Relaxed structures: W2TiRuO8

Biaxial strain was applied to W2TiRuO8 in the (001) plane. Positive strain is tensile. Indices refer to the conventional cell of the ordered crystal (Pm). The atoms and the rest of the lattice relaxed, so that the only stress is the imposed one.

W2TiRuO8 (Pm), +0.5% biaxial strain in the (001) plane, relaxed in PBE:
{"group": "Pm", "cell": {"a": 4.857, "b": 2.87, "c": 9.6, "beta": 90.82}, "sites": [["O", "1a", 0.281, 0, 0.8582], ["O", "1a", 0.2985, 0, 0.3554], ["O", "1a", 0.6993, 0, 0.6414], ["O", "1a", 0.7165, 0, 0.1443], ["O", "1b", 0.1849, 0.5, 0.5966], ["O", "1b", 0.2171, 0.5, 0.109], ["O", "1b", 0.7885, 0.5, 0.8961], ["O", "1b", 0.7995, 0.5, 0.3939], ["Ru", "1b", 0.5002, 0.5, 0.7439], ["Ti", "1a", 0.995, 0, 0.513], ["W", "1a", 0.0082, 0, 0.9911], ["W", "1b", 0.5113, 0.5, 0.2571]]}

W2TiRuO8 (Pm), +1% biaxial strain in the (001) plane, relaxed in PBE:
{"group": "Pm", "cell": {"a": 4.881, "b": 2.884, "c": 9.544, "beta": 90.82}, "sites": [["O", "1a", 0.2824, 0, 0.8585], ["O", "1a", 0.3006, 0, 0.3559], ["O", "1a", 0.6981, 0, 0.641], ["O", "1a", 0.7142, 0, 0.1436], ["O", "1b", 0.1828, 0.5, 0.5973], ["O", "1b", 0.2153, 0.5, 0.1094], ["O", "1b", 0.791, 0.5, 0.8954], ["O", "1b", 0.7998, 0.5, 0.3936], ["Ru", "1b", 0.5006, 0.5, 0.7438], ["Ti", "1a", 0.995, 0, 0.5134], ["W", "1a", 0.0087, 0, 0.9909], ["W", "1b", 0.5115, 0.5, 0.2571]]}

W2TiRuO8 (Pm), +1.5% biaxial strain in the (001) plane, relaxed in PBE:
{"group": "Pm", "cell": {"a": 4.905, "b": 2.898, "c": 9.489, "beta": 90.81}, "sites": [["O", "1a", 0.2834, 0, 0.8586], ["O", "1a", 0.3024, 0, 0.3562], ["O", "1a", 0.6976, 0, 0.641], ["O", "1a", 0.7121, 0, 0.1431], ["O", "1b", 0.1812, 0.5, 0.5978], ["O", "1b", 0.2137, 0.5, 0.1097], ["O", "1b", 0.7931, 0.5, 0.895], ["O", "1b", 0.7999, 0.5, 0.3933], ["Ru", "1b", 0.501, 0.5, 0.7437], ["Ti", "1a", 0.995, 0, 0.514], ["W", "1a", 0.0091, 0, 0.9906], ["W", "1b", 0.5117, 0.5, 0.2572]]}

W2TiRuO8 (Pm), +1.5% biaxial strain in the (001) plane, other dimensions held, relaxed in PBE:
{"group": "Pm", "cell": {"a": 4.905, "b": 2.898, "c": 9.654, "beta": 90.83}, "sites": [["O", "1a", 0.2807, 0, 0.8591], ["O", "1a", 0.3009, 0, 0.3533], ["O", "1a", 0.6997, 0, 0.6425], ["O", "1a", 0.7144, 0, 0.1442], ["O", "1b", 0.1823, 0.5, 0.5956], ["O", "1b", 0.216, 0.5, 0.1085], ["O", "1b", 0.7916, 0.5, 0.8969], ["O", "1b", 0.7966, 0.5, 0.3937], ["Ru", "1b", 0.5016, 0.5, 0.7443], ["Ti", "1a", 0.9933, 0, 0.5142], ["W", "1a", 0.0102, 0, 0.9909], ["W", "1b", 0.5127, 0.5, 0.2568]]}
